Computed properties of Hg4Cu (I4/mmm)

Hg4Cu was built from Au4Cu (I4/mmm) by replacing Au by Hg.

Structure relaxed by r2SCAN in our DFT code. Relaxed separately: the hybrid HSE06 (our DFT code), PBEsol (our DFT code) and r2SCAN+SOC (our DFT code).

Computing times, on virtual CPUs of a shared AMD EPYC server
Method | k-points | One run
r2SCAN (our DFT code) | 13×13×13 | 1.8 min on 1 CPU
r2SCAN (VASP) | 13×13×13 | not given
PBEsol (our DFT code) | 13×13×13 | 58 s on 1 CPU
r2SCAN+SOC (our DFT code) | 13×13×13 | 96 s on 2 CPUs
HSE06 (our DFT code) | 11×11×11 | 32 s on 16 CPUs
HSE12 (our DFT code) | 11×11×11 | 39 s on 16 CPUs
One run is the wall time to compute the 5-atom cell from scratch, at fixed geometry with those k-points, plus any analysis of its bands, orbitals and charges, which differs between methods.

A machine-learned potential finds that this structure, once disturbed, distorts and gains at least 52 meV per atom. HSE06 tends to make a metal's bands too wide and its moments too large, so a GGA is often nearer to measurement. The density of states is a broadened average over interpolated bands, and can be 20% or more from the value at the Fermi level itself.

The crystal is tetragonal (I4/mmm). Its primitive cell in extended XYZ format, in Å:
5
Lattice="0 -3.0822 0 -3.0822 0 0 1.5411 -1.5411 -11.4394" pbc="T T T"
Cu 0 0 0
Hg -1.541 -1.541 -7.077
Hg 0 -3.082 -4.362
Hg -1.541 -1.541 -1.723
Hg 0 -3.082 -9.716

At 0 K, r2SCAN finds a vibration that is very soft or unstable. In r2SCAN it is unstable against its elements.

Method | Formation energy (eV/atom) | Volume per atom (Å³) | Density of states at E_F (states/eV per atom) | Highest phonon at Γ (cm⁻¹)
r2SCAN | 0.135 | 21.74 | 0.33 | 123
HSE06 | 0.085 | 21.68 | 0.32 | n/a
PBEsol | 0.090 | 20.11 | 0.35 | 138
r2SCAN+SOC | 0.101 | 21.19 | 0.34 | n/a

It has no band gap in r2SCAN, and the states at the Fermi level are mainly Hg p and Hg s. It has none in HSE06 or HSE12 either. BEEF-vdW in the program VASP disagrees on the volume per atom, giving 25.84 Å³.